Relaxed structures: In2TiO5

One point defect at a time was put into In2TiO5: In vacancy; O interstitial. The perfect cell has 48 atoms. Its lattice was held, and the atoms relaxed.

A neutral In vacancy in In2TiO5 (Cmcm), 48-atom cell, spin-polarized, relaxed in HSE06:
47
Lattice="5.8237 -5.2929 0 -5.8237 -5.2929 0 0 0 -10.2984" pbc="T T T"
In 0.034 -9.167 -9.618
In -1.975 -3.874 -9.618
O 1.941 -8.5 -9.334
O -1.887 -8.467 -9.193
O -0.054 -3.175 -9.193
O -2.057 -5.864 -9.059
O 1.941 -5.875 -9.103
O 0.116 -0.572 -9.059
O -0.096 -7.719 -7.805
Ti 1.941 -7.038 -7.844
O -1.845 -2.426 -7.805
Ti -2.039 -7.056 -7.664
Ti 0.098 -1.763 -7.664
O 1.941 -2.215 -7.515
O -1.83 -5.774 -6.385
O 1.941 -5.815 -6.425
O -0.111 -0.481 -6.385
O 1.941 -8.424 -6.124
O -1.942 -8.398 -6.004
O 0.001 -3.105 -6.004
In 0.004 -9.059 -5.857
In -1.946 -3.766 -5.857
In 1.941 -3.808 -5.918
In 1.941 -6.751 -4.49
In -1.906 -6.761 -4.435
In -0.035 -1.469 -4.435
O 0.037 -7.435 -4.209
O -1.978 -2.142 -4.209
O 1.941 -2.112 -4.223
O 0.034 -10.042 -3.892
O -1.976 -4.749 -3.892
O 1.941 -4.739 -3.879
Ti 0.02 -8.796 -2.563
O -1.907 -8.14 -2.597
Ti -1.961 -3.503 -2.563
Ti 1.941 -3.306 -2.638
O -0.035 -2.847 -2.597
O 1.941 -8.213 -2.511
O 1.941 -4.913 -1.648
O -0.033 -10.106 -1.269
O -1.908 -4.813 -1.269
O 1.941 -2.18 -1.067
O -0.014 -7.496 -0.86
O -1.927 -2.203 -0.86
In -1.969 -6.846 -0.671
In 1.941 -6.797 -0.684
In 0.028 -1.553 -0.671

A neutral In vacancy in In2TiO5 (Cmcm), 48-atom cell, spin-polarized, relaxed in PBEsol:
47
Lattice="5.8342 -5.3162 0 -5.8342 -5.3162 0 0 0 -10.3064" pbc="T T T"
In -0.004 -9.148 -9.598
In -1.941 -3.832 -9.598
O 1.945 -8.508 -9.367
O -1.911 -8.383 -9.296
O -0.034 -3.066 -9.296
O 1.945 -5.893 -9.081
O -2.02 -5.826 -9.015
O 0.075 -0.509 -9.015
Ti 1.945 -7.081 -7.806
O -0.009 -7.751 -7.735
Ti -2.025 -7.139 -7.72
O -1.936 -2.435 -7.735
Ti 0.08 -1.823 -7.72
O 1.945 -2.272 -7.572
O 1.945 -5.851 -6.39
O -1.857 -5.844 -6.385
O -0.088 -0.528 -6.385
O -1.938 -8.469 -6.068
O 1.945 -8.474 -6.09
O -0.006 -3.153 -6.068
In 0.004 -9.15 -5.85
In -1.948 -3.834 -5.85
In 1.945 -3.834 -5.921
In 1.945 -6.826 -4.455
In -1.923 -6.821 -4.448
In -0.022 -1.504 -4.448
O 1.945 -2.219 -4.286
O 0.018 -7.515 -4.231
O -1.963 -2.198 -4.231
O 0.046 -10.121 -3.871
O -1.991 -4.805 -3.871
O 1.945 -4.798 -3.875
Ti 0.007 -8.839 -2.553
O -1.905 -8.189 -2.595
Ti -1.952 -3.522 -2.553
Ti 1.945 -3.343 -2.587
O -0.04 -2.873 -2.595
O 1.945 -8.227 -2.537
O 1.945 -4.915 -1.667
O -0.045 -10.129 -1.244
O -1.899 -4.813 -1.244
O 1.945 -2.054 -1.165
O -0.001 -7.499 -0.886
O -1.944 -2.183 -0.886
In 1.945 -6.773 -0.685
In -1.968 -6.851 -0.638
In 0.023 -1.535 -0.638

A neutral In vacancy in In2TiO5 (Cmcm), 48-atom cell, spin-polarized, relaxed in r2SCAN:
47
Lattice="5.8538 -5.3034 0 -5.8538 -5.3034 0 0 0 -10.3141" pbc="T T T"
In 0.028 -9.166 -9.626
In -1.979 -3.862 -9.626
O 1.951 -8.505 -9.362
O -1.901 -8.451 -9.247
O -0.05 -3.147 -9.247
O -2.062 -5.857 -9.059
O 1.951 -5.865 -9.113
O 0.111 -0.553 -9.059
Ti 1.951 -7.049 -7.851
O -0.075 -7.735 -7.8
O -1.876 -2.432 -7.8
Ti -2.052 -7.085 -7.686
Ti 0.1 -1.782 -7.686
O 1.951 -2.243 -7.543
O -1.847 -5.801 -6.389
O 1.951 -5.835 -6.419
O -0.105 -0.497 -6.389
O 1.951 -8.451 -6.123
O -1.951 -8.436 -6.026
O -0.001 -3.133 -6.026
In 0.005 -9.088 -5.865
In -1.956 -3.785 -5.865
In 1.951 -3.819 -5.921
In 1.951 -6.791 -4.48
In -1.923 -6.789 -4.441
In -0.028 -1.486 -4.441
O 1.951 -2.152 -4.255
O 0.026 -7.459 -4.23
O -1.978 -2.156 -4.23
O 0.043 -10.072 -3.893
O -1.995 -4.769 -3.893
O 1.951 -4.767 -3.882
Ti 0.017 -8.81 -2.565
O -1.916 -8.153 -2.594
Ti -1.968 -3.507 -2.565
Ti 1.951 -3.32 -2.612
O -0.035 -2.85 -2.594
O 1.951 -8.21 -2.529
O 1.951 -4.917 -1.657
O -0.035 -10.121 -1.263
O -1.916 -4.818 -1.263
O 1.951 -2.14 -1.08
O -0.007 -7.496 -0.86
O -1.944 -2.193 -0.86
In -1.974 -6.857 -0.662
In 1.951 -6.79 -0.689
In 0.022 -1.554 -0.662

A neutral O interstitial in In2TiO5 (Cmcm), 48-atom cell, relaxed in HSE06:
49
Lattice="5.8237 -5.2929 0 -5.8237 -5.2929 0 0 0 -10.2984" pbc="T T T"
In -0.003 -9.057 -9.573
In 1.945 -3.764 -9.573
In -1.941 -3.756 -9.549
O 1.94 -8.389 -9.367
O 0.001 -3.096 -9.367
O -1.941 -8.401 -9.313
O -1.941 -5.773 -8.975
O 1.937 -5.782 -9.016
O 0.004 -0.489 -9.016
O -0.001 -7.65 -7.704
Ti -1.941 -7.073 -7.693
Ti 1.925 -7.067 -7.705
O -1.941 -2.377 -7.719
O 1.942 -2.357 -7.704
Ti 0.016 -1.774 -7.705
O 1.95 -5.813 -6.369
O -0.009 -0.52 -6.369
O -1.941 -5.805 -6.326
O -1.941 -8.444 -6.083
O 1.939 -8.425 -6.104
O 0.002 -3.132 -6.104
In -1.941 -3.772 -5.882
In 0.009 -9.093 -5.827
In 1.932 -3.8 -5.827
In -1.941 -6.837 -4.448
In 1.943 -6.776 -4.413
In -0.001 -1.483 -4.413
O 0.007 -7.474 -4.247
O -1.941 -2.215 -4.23
O 1.934 -2.181 -4.247
O -0.012 -10.052 -3.849
O -2.681 -4.764 -3.78
O -1.201 -4.764 -3.78
O 1.953 -4.759 -3.849
Ti -0.003 -8.751 -2.55
O -1.941 -8.137 -2.571
Ti 1.944 -3.458 -2.55
O 1.893 -8.071 -2.516
Ti -1.941 -3.439 -2.511
O 0.048 -2.778 -2.516
O 0.001 -10.015 -1.228
O -1.941 -4.707 -1.192
O 1.941 -4.722 -1.228
O -1.941 -2.107 -0.968
O -0.028 -7.407 -0.878
O 1.969 -2.114 -0.878
In -1.941 -6.726 -0.655
In 1.925 -6.743 -0.684
In 0.016 -1.45 -0.684

A neutral O interstitial in In2TiO5 (Cmcm), 48-atom cell, relaxed in PBEsol:
49
Lattice="5.8342 -5.3162 0 -5.8342 -5.3162 0 0 0 -10.3064" pbc="T T T"
In -0.002 -9.098 -9.58
In -1.945 -3.776 -9.558
In 1.947 -3.782 -9.58
O 1.945 -8.42 -9.378
O -0.001 -3.104 -9.378
O -1.945 -8.434 -9.322
O -1.945 -5.797 -8.977
O 1.94 -5.805 -9.02
O 0.005 -0.489 -9.02
O 0.001 -7.691 -7.71
Ti -1.945 -7.11 -7.697
Ti 1.93 -7.103 -7.711
O -1.945 -2.39 -7.724
O 1.944 -2.375 -7.71
Ti 0.014 -1.787 -7.711
O 1.954 -5.834 -6.379
O -0.009 -0.517 -6.379
O -1.945 -5.829 -6.334
O -1.945 -8.474 -6.086
O 1.943 -8.452 -6.102
O 0.002 -3.135 -6.102
In -1.945 -3.791 -5.88
In 0.009 -9.132 -5.831
In 1.936 -3.816 -5.831
In -1.945 -6.86 -4.446
In 1.947 -6.805 -4.418
In -0.002 -1.489 -4.418
O 0.006 -7.509 -4.249
O -1.945 -2.226 -4.231
O 1.939 -2.192 -4.249
O -0.009 -10.098 -3.851
O 1.954 -4.782 -3.852
O -2.698 -4.778 -3.788
O -1.193 -4.778 -3.789
Ti -0.003 -8.785 -2.552
O -1.945 -8.168 -2.57
Ti 1.947 -3.469 -2.552
O 1.896 -8.11 -2.519
Ti -1.945 -3.453 -2.514
O 0.049 -2.794 -2.519
O -0.001 -10.064 -1.233
O -1.945 -4.736 -1.197
O 1.946 -4.748 -1.233
O -1.945 -2.122 -0.971
O -0.026 -7.448 -0.878
O 1.971 -2.132 -0.878
In -1.945 -6.759 -0.653
In 1.929 -6.773 -0.685
In 0.015 -1.457 -0.685

A neutral O interstitial in In2TiO5 (Cmcm), 48-atom cell, relaxed in r2SCAN:
49
Lattice="5.8538 -5.3034 0 -5.8538 -5.3034 0 0 0 -10.3141" pbc="T T T"
In -0.002 -9.071 -9.584
In -1.951 -3.765 -9.564
In 1.953 -3.768 -9.584
O 1.953 -8.411 -9.39
O -0.002 -3.108 -9.39
O -1.951 -8.423 -9.338
O -1.951 -5.788 -8.992
O 1.948 -5.793 -9.03
O 0.004 -0.49 -9.03
O 0.001 -7.681 -7.715
Ti -1.951 -7.096 -7.704
Ti 1.94 -7.088 -7.715
O -1.951 -2.388 -7.729
O 1.95 -2.377 -7.715
Ti 0.012 -1.784 -7.715
O 1.96 -5.823 -6.379
O -0.009 -0.519 -6.379
O -1.951 -5.819 -6.338
O -1.951 -8.465 -6.084
O 1.952 -8.443 -6.103
O -0.001 -3.14 -6.103
In -1.951 -3.781 -5.882
In 0.01 -9.106 -5.839
In 1.942 -3.802 -5.839
In -1.951 -6.846 -4.446
In 1.952 -6.792 -4.42
In -0.001 -1.488 -4.42
O 0.006 -7.483 -4.259
O 1.945 -2.179 -4.259
O -1.951 -2.211 -4.237
O -0.008 -10.071 -3.857
O 1.959 -4.768 -3.857
O -2.706 -4.772 -3.796
O -1.197 -4.772 -3.796
Ti 0 -8.761 -2.554
O -1.951 -8.139 -2.57
Ti 1.951 -3.458 -2.554
O 1.903 -8.083 -2.521
Ti -1.951 -3.441 -2.516
O 0.048 -2.779 -2.521
O -0.001 -10.035 -1.228
O -1.951 -4.721 -1.199
O 1.952 -4.731 -1.228
O -1.951 -2.108 -0.964
O -0.024 -7.417 -0.872
O 1.975 -2.113 -0.872
In 1.937 -6.758 -0.685
In -1.951 -6.748 -0.66
In 0.015 -1.454 -0.685
